Crystal record: Mg4HfZrFe2Rh8 (I4/mmm)

This crystal was derived from Mg2ZrFeRh4 (P4/mmm) by replacing 50% of the Zr by Hf in an ordered pattern.

Method
The geometry is from PBEsol (GPAW, 550 eV cutoff) under symmetry constraints. Single-point runs followed with r2SCAN (VASP). Values from the machine-learned potential SevenNet-l3i5 follow a separate relaxation.

Computing times, on virtual CPUs of a shared Intel Xeon server
Method | k-points | One run
PBEsol (GPAW) | 6×6×6 | 6.7 min on 8 CPUs
r2SCAN (VASP) | 6×6×6 | not given
SevenNet-l3i5 | n/a | under 1 s on 1 CPU
PBEsol+DMFT (w2dynamics) | 6×6×6 | not given
One run is the wall time to compute the 16-atom cell from scratch, at fixed geometry with those k-points, plus any analysis of its bands, orbitals and charges, which differs between methods. DMFT's k-points and times are for primitive cells, which can have fewer atoms, and one run covers its bands and all the iterations of its loop.

Bulk Mg4HfZrFe2Rh8 was computed with parallel spins. At its relaxed geometry under PBEsol, one antiparallel start ends about 105 meV per magnetic atom higher, and no other order was tried.

Structure
The crystal is tetragonal (I4/mmm). Its primitive cell in POSCAR format:
Mg4HfZrFe2Rh8
1.0
-4.3609 4.3609 0
-4.3609 -4.3609 0
4.3609 0 6.2051
Mg Fe Hf Zr Rh
4 2 1 1 8
Direct
0.9998 0.9998 0.9995
0.5002 0.5002 0.0005
0.25 0.75 0.5
0.75 0.25 0.5
0 0.5 0
0.5 0 0
0.25 0.25 0.5
0.75 0.75 0.5
0.3688 0.87 0.2388
0.87 0.3688 0.2388
0.63 0.1312 0.7612
0.1312 0.63 0.7612
0.87 0.87 0.2388
0.3688 0.3688 0.2388
0.1312 0.1312 0.7612
0.63 0.63 0.7612

Properties
Property | PBEsol | SevenNet-l3i5 | r2SCAN
Formation energy (eV/atom) | −0.527 | −0.579 | n/a
Spin moment per atom (μB) | 0.53 | n/a | 0.54
Volume per atom (Å³) | 14.75 | 15.47 | n/a
Bulk modulus (GPa) | n/a | 144 | n/a

It has no band gap in PBEsol. Dynamical mean-field theory (PBEsol+DMFT in w2dynamics; U = 6.6 eV and J = 0.82 eV on Fe d; U = 4.5 eV and J = 0.67 eV on Rh d) describes the paramagnet at 600 K. Such results depend on U and J. The paramagnet is a bad metal, in which d electrons of Fe scatter too strongly to form quasiparticles, so it has no mass enhancement. It has unscreened d moments of up to 3.0 μB.

Stability
At 0 K, SevenNet-l3i5 finds no imaginary vibration in a supercell of 64 atoms.